Relaxed structures: Cd4ZnS4Te

In Cd4ZnS4Te, every Zn atom was replaced by Mg or Hg. Each began in the structure of Cd4ZnS4Te, and the atoms and the lattice relaxed within its symmetry.

Cd4ZnS4Te (I-4m2), relaxed in r2SCAN:
{"group": "I-4m2", "cell": {"a": 4.184, "c": 29.53}, "sites": [["Cd", "4e", 0, 0, 0.1879], ["Cd", "4e", 0, 0, 0.4112], ["S", "4f", 0, 0.5, 0.1382], ["S", "4f", 0, 0.5, 0.5395], ["Te", "2d", 0, 0.5, 0.75], ["Zn", "2a", 0, 0, 0]]}

Cd4ZnS4Te (I-4m2), relaxed in r2SCAN+D3(BJ)-ATM:
{"group": "I-4m2", "cell": {"a": 4.168, "c": 29.395}, "sites": [["Cd", "4e", 0, 0, 0.1878], ["Cd", "4e", 0, 0, 0.4113], ["S", "4f", 0, 0.5, 0.1381], ["S", "4f", 0, 0.5, 0.5394], ["Te", "2d", 0, 0.5, 0.75], ["Zn", "2a", 0, 0, 0]]}

Cd4HgS4Te (I-4m2), relaxed in PBEsol:
{"group": "I-4m2", "cell": {"a": 4.238, "c": 29.551}, "sites": [["Cd", "4e", 0, 0, 0.1899], ["Cd", "4e", 0, 0, 0.4049], ["Hg", "2a", 0, 0, 0], ["S", "4f", 0, 0.5, 0.1424], ["S", "4f", 0, 0.5, 0.5482], ["Te", "2d", 0, 0.5, 0.75]]}

Cd4HgS4Te (I-4m2), relaxed in r2SCAN+D3(BJ)-ATM:
{"group": "I-4m2", "cell": {"a": 4.268, "c": 29.594}, "sites": [["Cd", "4e", 0, 0, 0.1898], ["Cd", "4e", 0, 0, 0.405], ["Hg", "2a", 0, 0, 0], ["S", "4f", 0, 0.5, 0.1422], ["S", "4f", 0, 0.5, 0.5482], ["Te", "2d", 0, 0.5, 0.75]]}
